Ir2TiAl4 (R-3m)

Ir2TiAl4 was derived from Ir2CuAl4 (R-3m) by replacing Cu by Ti.

We optimised the atoms and lattice with plane-wave r2SCAN in our DFT code, keeping the symmetry. For comparison we relaxed it with the hybrid HSE06 (our DFT code) and PBEsol (our DFT code).

Computing times, on virtual CPUs of a shared Intel Xeon server
Method | k-points | One run
r2SCAN (our DFT code) | 10×10×10 | 4.5 min on 1 CPU
PBEsol (our DFT code) | 10×10×10 | 2.2 min on 1 CPU
r2SCAN+rVV10+SOC (our DFT code) | 10×10×10 | 2.4 min on 2 CPUs
TM (VASP) | 10×10×10 | not given
HSE06 (our DFT code) | 8×8×8 | 78 s on 6 CPUs
HSEsol (our DFT code) | 8×8×8 | 78 s on 6 CPUs
PBEsol+DMFT (w2dynamics) | 10×10×10 | not given
One run is the wall time to compute the 7-atom cell from scratch, at fixed geometry with those k-points, plus any analysis of its bands, orbitals and charges, which differs between methods. DMFT's k-points and times are for primitive cells, which can have fewer atoms, and one run covers its bands and all the iterations of its loop.

HSE06 tends to make a metal's bands too wide and its moments too large, so a GGA is often nearer to measurement. The density of states is a broadened average over interpolated bands, and can be 20% or more from the value at the Fermi level itself.

Formation energy (eV/atom): r2SCAN gives −0.893, HSE06 gives −0.955, PBEsol gives −0.788
Volume per atom (Å³): r2SCAN gives 15.34, HSE06 gives 15.23, PBEsol gives 15.23
Bulk modulus (GPa): PBEsol gives 172
Density of states at E_F (states/eV per atom): r2SCAN gives 0.31, HSE06 gives 0.23, PBEsol gives 0.34
Shear modulus (GPa): PBEsol gives 65
Debye temperature from elasticity (K): PBEsol gives 375

It has no band gap in r2SCAN, and the states at the Fermi level are mainly Ti d and Ir d. It has none in HSE06 or HSEsol either. Dynamical mean-field theory (PBEsol+DMFT in w2dynamics; U = 3.7 eV and J = 0.57 eV on Ti d) describes the paramagnet at 600 K. Such results depend on U and J. The paramagnet is a Fermi liquid. It has a mass enhancement of 1.1 and no large unscreened d moment.

At 0 K, r2SCAN finds no imaginary vibration at the zone centre.

The crystal is trigonal (R-3m). Its primitive cell in JSON:
{"lattice_angstrom": [[0.0, 4.2703, 0.0], [-3.6982, 2.1352, 0.0], [1.2327, -2.1352, 6.7977]], "species": ["Al", "Al", "Al", "Al", "Ti", "Ir", "Ir"], "fractional": [[0.1333, 0.1333, 0.3998], [0.8667, 0.8667, 0.6002], [0.3925, 0.3925, 0.1775], [0.6075, 0.6075, 0.8225], [0.0, 0.0, 0.0], [0.2566, 0.2566, 0.7699], [0.7434, 0.7434, 0.2301]]}